Relaxed structures: NbRh2Zn

Films of NbRh2Zn with (100) faces were cut to different thicknesses. Each has the bulk's composition, and bare surfaces. Indices refer to the conventional cell of the ordered crystal (I4/mmm). On the tetragonal axes of the simpler crystal in which Zn and Nb aren't told apart, (100) is of the type {110}. The in-plane lattice was held at the bulk's, and all atoms relaxed.

NbRh2Zn (I4/mmm), relaxed in r2SCAN+D3(BJ)-ATM:
{"group": "I4/mmm", "cell": {"a": 4.072, "c": 6.978}, "sites": [["Nb", "2a", 0, 0, 0], ["Rh", "4d", 0, 0.5, 0.25], ["Zn", "2b", 0, 0, 0.5]]}

The (100) surface of NbRh2Zn (I4/mmm), 4.0 Å film, relaxed in r2SCAN:
8
Lattice="6.9871 0 0 0 4.0826 0 0 0 15.0208" pbc="T T F"
Zn 0 2.041 6.276
Rh 1.865 0 6.549
Rh 5.122 0 6.549
Nb 3.494 2.041 6.724
Nb 0 0 8.296
Rh 1.629 2.041 8.472
Rh 5.359 2.041 8.472
Zn 3.494 0 8.744

The (100) surface of NbRh2Zn (I4/mmm), 4.0 Å film, relaxed in PBEsol:
8
Lattice="7.0125 0 0 0 4.0416 0 0 0 15.0208" pbc="T T F"
Zn 0 2.021 6.281
Rh 1.872 0 6.559
Rh 5.14 0 6.559
Nb 3.506 2.021 6.734
Nb 0 0 8.286
Rh 1.634 2.021 8.462
Rh 5.379 2.021 8.462
Zn 3.506 0 8.74

The (100) surface of NbRh2Zn (I4/mmm), 4.0 Å film, relaxed in r2SCAN+D3(BJ)-ATM:
8
Lattice="6.9769 0 0 0 4.0719 0 0 0 15.0208" pbc="T T F"
Zn 0 2.036 6.282
Rh 1.855 0 6.548
Rh 5.122 0 6.548
Nb 3.488 2.036 6.715
Nb 0 0 8.306
Rh 1.634 2.036 8.472
Rh 5.343 2.036 8.472
Zn 3.488 0 8.738

The (100) surface of NbRh2Zn (I4/mmm), 6.1 Å film, relaxed in r2SCAN:
12
Lattice="6.9871 0 0 0 4.0826 0 0 0 17.0416" pbc="T T F"
Zn 0 2.041 6.372
Nb 3.494 2.041 6.518
Rh 1.811 0 6.564
Rh 5.176 0 6.564
Nb 0 0 8.521
Zn 3.494 0 8.521
Rh 1.773 2.041 8.521
Rh 5.214 2.041 8.521
Rh 1.811 0 10.478
Rh 5.176 0 10.478
Nb 3.494 2.041 10.523
Zn 0 2.041 10.67

The (100) surface of NbRh2Zn (I4/mmm), 6.1 Å film, relaxed in PBEsol:
12
Lattice="7.0125 0 0 0 4.0416 0 0 0 17.0416" pbc="T T F"
Zn 0 2.021 6.402
Nb 3.506 2.021 6.533
Rh 1.819 0 6.583
Rh 5.193 0 6.583
Nb 0 0 8.521
Zn 3.506 0 8.521
Rh 1.789 2.021 8.521
Rh 5.223 2.021 8.521
Rh 1.819 0 10.459
Rh 5.193 0 10.459
Nb 3.506 2.021 10.508
Zn 0 2.021 10.639

The (100) surface of NbRh2Zn (I4/mmm), 6.1 Å film, relaxed in r2SCAN+D3(BJ)-ATM:
12
Lattice="6.9769 0 0 0 4.0719 0 0 0 17.0416" pbc="T T F"
Zn 0 2.036 6.376
Nb 3.488 2.036 6.519
Rh 1.805 0 6.565
Rh 5.172 0 6.565
Nb 0 0 8.521
Zn 3.488 0 8.521
Rh 1.771 2.036 8.521
Rh 5.206 2.036 8.521
Rh 1.805 0 10.477
Rh 5.172 0 10.477
Nb 3.488 2.036 10.523
Zn 0 2.036 10.666

The (100) surface of NbRh2Zn (I4/mmm), 8.1 Å film, relaxed in r2SCAN:
16
Lattice="6.9871 0 0 0 4.0826 0 0 0 19.0624" pbc="T T F"
Zn 0 2.041 6.327
Nb 3.494 2.041 6.523
Rh 1.815 0 6.565
Rh 5.172 0 6.565
Nb 0 0 8.444
Rh 1.758 2.041 8.502
Rh 5.229 2.041 8.502
Zn 3.494 0 8.558
Zn 0 2.041 10.504
Rh 1.736 0 10.56
Rh 5.252 0 10.56
Nb 3.494 2.041 10.618
Nb 0 0 12.539
Rh 1.678 2.041 12.498
Rh 5.309 2.041 12.498
Zn 3.494 0 12.735

The (100) surface of NbRh2Zn (I4/mmm), 8.1 Å film, relaxed in PBEsol:
16
Lattice="7.0125 0 0 0 4.0416 0 0 0 19.0624" pbc="T T F"
Zn 0 2.021 6.365
Nb 3.506 2.021 6.548
Rh 1.829 0 6.595
Rh 5.184 0 6.595
Nb 0 0 8.453
Rh 1.768 2.021 8.512
Rh 5.245 2.021 8.512
Zn 3.506 0 8.575
Zn 0 2.021 10.487
Rh 1.738 0 10.55
Rh 5.274 0 10.55
Nb 3.506 2.021 10.61
Nb 0 0 12.515
Rh 1.677 2.021 12.467
Rh 5.335 2.021 12.467
Zn 3.506 0 12.697

The (100) surface of NbRh2Zn (I4/mmm), 8.1 Å film, relaxed in r2SCAN+D3(BJ)-ATM:
16
Lattice="6.9769 0 0 0 4.0719 0 0 0 19.0624" pbc="T T F"
Zn 0 2.036 6.333
Nb 3.488 2.036 6.527
Rh 1.809 0 6.568
Rh 5.168 0 6.568
Nb 0 0 8.45
Rh 1.755 2.036 8.505
Rh 5.222 2.036 8.505
Zn 3.488 0 8.558
Zn 0 2.036 10.504
Rh 1.733 0 10.558
Rh 5.244 0 10.558
Nb 3.488 2.036 10.612
Nb 0 0 12.535
Rh 1.68 2.036 12.494
Rh 5.297 2.036 12.494
Zn 3.488 0 12.729
